Crystal record: Sc2IrCo (P4/mmm)

The starting structure is a calculated one from the Open Quantum Materials Database.

We optimised the atoms and lattice with plane-wave PBEsol in VASP, keeping the symmetry. For comparison we relaxed it with the machine-learned potential PET-OMat-S and revTPSS (VASP).

Computing times, on virtual CPUs of a shared Intel Xeon server
Method | k-points | One run
PBEsol (VASP) | 8×8×12 | not given
revTPSS (VASP) | 8×8×12 | not given
PET-OMat-S | n/a | under 1 s on 1 CPU
PBEsol+DMFT (w2dynamics) | 18×12×12 | 6.7 min on 8 CPUs
One run is the wall time to compute the 4-atom cell from scratch, at fixed geometry with those k-points, plus any analysis of its bands, orbitals and charges, which differs between methods. DMFT's k-points and times are for primitive cells, which can have fewer atoms, and one run covers its bands and all the iterations of its loop.

The anisotropy is the energy with the spins across an axis, as a mean over such directions, less that with them along it. Here that axis is the crystal's main axis of symmetry. It is the spin-orbit part alone, with no dipolar or shape energy, for a perfectly ordered crystal at 0 K, from the magnetic force theorem on a finer k-mesh than the one listed (in the first method, 15×15×21). In tests on 17 metals, PBEsol gave the measured sign for 16, but came within a factor of two for only 10. Bulk Sc2IrCo was computed with parallel spins. At its relaxed geometry under PBEsol, the lower of two antiparallel starts ends within 15 meV per magnetic atom, so the true order is left open.

The crystal is tetragonal (P4/mmm). Its primitive cell in extended XYZ format, in Å:
4
Lattice="4.4521 0 0 0 4.4521 0 0 0 3.1372" pbc="T T T"
Sc 0 2.226 1.569
Sc 2.226 0 1.569
Co 0 0 0
Ir 2.226 2.226 0

Formation energy (eV/atom): PBEsol gives −0.695, PET-OMat-S gives −0.706, revTPSS gives −0.656
Spin moment per atom (μB): PBEsol gives 0.06, revTPSS gives 0.09
Volume per atom (Å³): PBEsol gives 15.55, PET-OMat-S gives 16.16, revTPSS gives 15.76
Magnetocrystalline anisotropy (positive for an easy axis), in meV/atom: PBEsol gives −0.042

It has no band gap in PBEsol. With levels on about a quarter more k-points along each axis than its usual fine mesh, PBEsol gives a magnetocrystalline anisotropy (positive for an easy axis) of −0.024 meV/atom. Dynamical mean-field theory (PBEsol+DMFT in w2dynamics; U = 7.3 eV and J = 0.88 eV on Co d) describes the paramagnet at 600 K. Such results depend on U and J. The paramagnet is a Fermi liquid. It has a mass enhancement of 1.5 and no large unscreened d moment.

At 0 K, PBEsol finds no imaginary vibration at the zone centre.